Relaxed structures: PtIn6

In PtIn6, one Pt atom in 4 was replaced by Fe, Co or Pd. All runs used one cell of 28 atoms, in which the atoms and the lattice relaxed.

PtIn6 (P4/mmm), relaxed in r2SCAN (our DFT code):
{"group": "P4/mmm", "cell": {"a": 4.595, "c": 8.111}, "sites": [["In", "1b", 0, 0, 0.5], ["In", "1d", 0.5, 0.5, 0.5], ["In", "4i", 0, 0.5, 0.1978], ["Pt", "1a", 0, 0, 0]]}

PtIn6 (P4/mmm), relaxed in PBEsol (our DFT code):
{"group": "P4/mmm", "cell": {"a": 4.58, "c": 7.998}, "sites": [["In", "1b", 0, 0, 0.5], ["In", "1d", 0.5, 0.5, 0.5], ["In", "4i", 0, 0.5, 0.1991], ["Pt", "1a", 0, 0, 0]]}

PtIn6 (P4/mmm), relaxed in HSE06 (our DFT code):
{"group": "P4/mmm", "cell": {"a": 4.619, "c": 8.096}, "sites": [["In", "1b", 0, 0, 0.5], ["In", "1d", 0.5, 0.5, 0.5], ["In", "4i", 0, 0.5, 0.1966], ["Pt", "1a", 0, 0, 0]]}

PtIn6 (P4/mmm), relaxed in LDA (SIESTA):
{"group": "P4/mmm", "cell": {"a": 4.547, "c": 7.894}, "sites": [["In", "1b", 0, 0, 0.5], ["In", "1d", 0.5, 0.5, 0.5], ["In", "4i", 0, 0.5, 0.2011], ["Pt", "1a", 0, 0, 0]]}

Fe substituting for Pt in PtIn6 (P4/mmm), 1 in 4, spin-polarized, relaxed in r2SCAN (our DFT code):
{"group": "I4/mmm", "cell": {"a": 9.131, "c": 16.392}, "sites": [["Fe", "2a", 0, 0, 0], ["In", "4d", 0, 0.5, 0.25], ["In", "4e", 0, 0, 0.2484], ["In", "8f", 0.25, 0.25, 0.25], ["In", "16n", 0, 0.2477, 0.0964], ["In", "16n", 0, 0.2504, 0.4013], ["Pt", "2b", 0, 0, 0.5], ["Pt", "4c", 0, 0.5, 0]]}

Fe substituting for Pt in PtIn6 (P4/mmm), 1 in 4, spin-polarized, relaxed in PBEsol (our DFT code):
{"group": "I4/mmm", "cell": {"a": 9.099, "c": 16.072}, "sites": [["Fe", "2a", 0, 0, 0], ["In", "4d", 0, 0.5, 0.25], ["In", "4e", 0, 0, 0.2488], ["In", "8f", 0.25, 0.25, 0.25], ["In", "16n", 0, 0.2447, 0.0958], ["In", "16n", 0, 0.2511, 0.4002], ["Pt", "2b", 0, 0, 0.5], ["Pt", "4c", 0, 0.5, 0]]}

Fe substituting for Pt in PtIn6 (P4/mmm), 1 in 4, spin-polarized, relaxed in HSE06 (our DFT code):
{"group": "I4/mmm", "cell": {"a": 9.187, "c": 16.419}, "sites": [["Fe", "2a", 0, 0, 0], ["In", "4d", 0, 0.5, 0.25], ["In", "4e", 0, 0, 0.2499], ["In", "8f", 0.25, 0.25, 0.25], ["In", "16n", 0, 0.2498, 0.4022], ["In", "16n", 0, 0.2509, 0.0978], ["Pt", "2b", 0, 0, 0.5], ["Pt", "4c", 0, 0.5, 0]]}

Fe substituting for Pt in PtIn6 (P4/mmm), 1 in 4, spin-polarized, relaxed in LDA (SIESTA):
{"group": "I4/mmm", "cell": {"a": 9.02, "c": 15.874}, "sites": [["Fe", "2a", 0, 0, 0], ["In", "4d", 0, 0.5, 0.25], ["In", "4e", 0, 0, 0.2491], ["In", "8f", 0.25, 0.25, 0.25], ["In", "16n", 0, 0.2438, 0.0964], ["In", "16n", 0, 0.2513, 0.3992], ["Pt", "2b", 0, 0, 0.5], ["Pt", "4c", 0, 0.5, 0]]}

Co substituting for Pt in PtIn6 (P4/mmm), 1 in 4, relaxed in r2SCAN (our DFT code):
{"group": "I4/mmm", "cell": {"a": 9.119, "c": 16.243}, "sites": [["Co", "2a", 0, 0, 0], ["In", "4d", 0, 0.5, 0.25], ["In", "4e", 0, 0, 0.2505], ["In", "8f", 0.25, 0.25, 0.25], ["In", "16n", 0, 0.2423, 0.0948], ["In", "16n", 0, 0.2515, 0.4006], ["Pt", "2b", 0, 0, 0.5], ["Pt", "4c", 0, 0.5, 0]]}

Co substituting for Pt in PtIn6 (P4/mmm), 1 in 4, relaxed in PBEsol (our DFT code):
{"group": "I4/mmm", "cell": {"a": 9.084, "c": 16.039}, "sites": [["Co", "2a", 0, 0, 0], ["In", "4d", 0, 0.5, 0.25], ["In", "4e", 0, 0, 0.2506], ["In", "8f", 0.25, 0.25, 0.25], ["In", "16n", 0, 0.2422, 0.0954], ["In", "16n", 0, 0.2515, 0.4001], ["Pt", "2b", 0, 0, 0.5], ["Pt", "4c", 0, 0.5, 0]]}

Co substituting for Pt in PtIn6 (P4/mmm), 1 in 4, relaxed in HSE06 (our DFT code):
{"group": "I4/mmm", "cell": {"a": 9.17, "c": 16.175}, "sites": [["Co", "2a", 0, 0, 0], ["In", "4d", 0, 0.5, 0.25], ["In", "4e", 0, 0, 0.2514], ["In", "8f", 0.25, 0.25, 0.25], ["In", "16n", 0, 0.2419, 0.0945], ["In", "16n", 0, 0.2516, 0.4013], ["Pt", "2b", 0, 0, 0.5], ["Pt", "4c", 0, 0.5, 0]]}

Co substituting for Pt in PtIn6 (P4/mmm), 1 in 4, relaxed in LDA (SIESTA):
{"group": "I4/mmm", "cell": {"a": 9.004, "c": 15.87}, "sites": [["Co", "2a", 0, 0, 0], ["In", "4d", 0, 0.5, 0.25], ["In", "4e", 0, 0, 0.2506], ["In", "8f", 0.25, 0.25, 0.25], ["In", "16n", 0, 0.2418, 0.096], ["In", "16n", 0, 0.2516, 0.3991], ["Pt", "2b", 0, 0, 0.5], ["Pt", "4c", 0, 0.5, 0]]}

Pd substituting for Pt in PtIn6 (P4/mmm), 1 in 4, relaxed in r2SCAN (our DFT code):
{"group": "I4/mmm", "cell": {"a": 9.111, "c": 16.528}, "sites": [["In", "4d", 0, 0.5, 0.25], ["In", "4e", 0, 0, 0.2498], ["In", "8f", 0.25, 0.25, 0.25], ["In", "16n", 0, 0.2498, 0.0981], ["In", "16n", 0, 0.2502, 0.4018], ["Pd", "2a", 0, 0, 0], ["Pt", "2b", 0, 0, 0.5], ["Pt", "4c", 0, 0.5, 0]]}

Pd substituting for Pt in PtIn6 (P4/mmm), 1 in 4, relaxed in PBEsol (our DFT code):
{"group": "I4/mmm", "cell": {"a": 9.127, "c": 16.113}, "sites": [["In", "4d", 0, 0.5, 0.25], ["In", "4e", 0, 0, 0.25], ["In", "8f", 0.25, 0.25, 0.25], ["In", "16n", 0, 0.2496, 0.099], ["In", "16n", 0, 0.2502, 0.4007], ["Pd", "2a", 0, 0, 0], ["Pt", "2b", 0, 0, 0.5], ["Pt", "4c", 0, 0.5, 0]]}

Pd substituting for Pt in PtIn6 (P4/mmm), 1 in 4, relaxed in HSE06 (our DFT code):
{"group": "I4/mmm", "cell": {"a": 9.214, "c": 16.31}, "sites": [["In", "4d", 0, 0.5, 0.25], ["In", "4e", 0, 0, 0.2496], ["In", "8f", 0.25, 0.25, 0.25], ["In", "16n", 0, 0.2502, 0.402], ["In", "16n", 0, 0.2503, 0.098], ["Pd", "2a", 0, 0, 0], ["Pt", "2b", 0, 0, 0.5], ["Pt", "4c", 0, 0.5, 0]]}

Pd substituting for Pt in PtIn6 (P4/mmm), 1 in 4, relaxed in LDA (SIESTA):
{"group": "I4/mmm", "cell": {"a": 9.048, "c": 15.947}, "sites": [["In", "4d", 0, 0.5, 0.25], ["In", "4e", 0, 0, 0.2499], ["In", "8f", 0.25, 0.25, 0.25], ["In", "16n", 0, 0.2493, 0.0996], ["In", "16n", 0, 0.2503, 0.3998], ["Pd", "2a", 0, 0, 0], ["Pt", "2b", 0, 0, 0.5], ["Pt", "4c", 0, 0.5, 0]]}
